Computed properties of Al2TaNbO8 (C2)

This crystal was derived from Y2TaNbO8 (C2; itself made from YNbO4 by substitution) by replacing Y by Al.

Structure relaxed by r2SCAN in the program VASP. Also run on that structure: the hybrid B3LYP (VASP). Relaxed separately: PBEsol (VASP).

Computing times, on virtual CPUs of a shared Intel Xeon server
Method | k-points | One run
r2SCAN (VASP) | 6×6×7 | 4.6 min on 2 CPUs
PBEsol (VASP) | 6×6×7 | 2.1 min on 2 CPUs
LAK (VASP) | 6×6×7 | 12 min on 1 CPU
B3LYP (VASP) | 3×3×4 | 6.7 min on 12 CPUs
One run is the wall time to compute the 12-atom cell from scratch, at fixed geometry with those k-points, plus any analysis of its bands, orbitals and charges, which differs between methods.

The cell's proportions changed by 26% as it relaxed.

The crystal is monoclinic (C2). Its primitive cell in POSCAR format:
Al2TaNbO8
1.0
3.5495 -5.0509 -0.1115
3.5495 5.0509 -0.1115
-3.5256 0 3.2724
O Al Nb Ta
8 2 1 1
Direct
0.6862 0.7769 0.0624
0.2231 0.3138 0.9376
0.3114 0.2205 0.436
0.7795 0.6886 0.564
0.5613 0.9831 0.536
0.0169 0.4387 0.464
0.4407 0.019 0.9697
0.981 0.5593 0.0303
0.1568 0.8432 0
0.8424 0.1576 0.5
0.3826 0.6174 0.5
0.6181 0.3819 0

Ta has 8 O at 1.97 to 2.27 Å; Nb has 8 O at 1.96 to 2.28 Å; Al has 6 O at 1.80 to 2.16 Å.

Property | Method and value
Band gap (eV) | r2SCAN gives 3.26, B3LYP gives 4.64, PBEsol gives 2.77
Formation energy (eV/atom) | r2SCAN gives −3.134, PBEsol gives −2.942
Volume per atom (Å³) | r2SCAN gives 9.45, PBEsol gives 9.40
Harmonic-mean electron mass (m_e) | r2SCAN gives 3.489, PBEsol gives 3.064
Harmonic-mean hole mass (m_e) | r2SCAN gives 1.05, PBEsol gives 1.01

In r2SCAN the gap is indirect; the valence edge is mainly O p; the conduction edge is mainly Nb d.

The machine-learned potential MACE-MPA-0 relaxes the crystal into a higher symmetry, or very nearly so.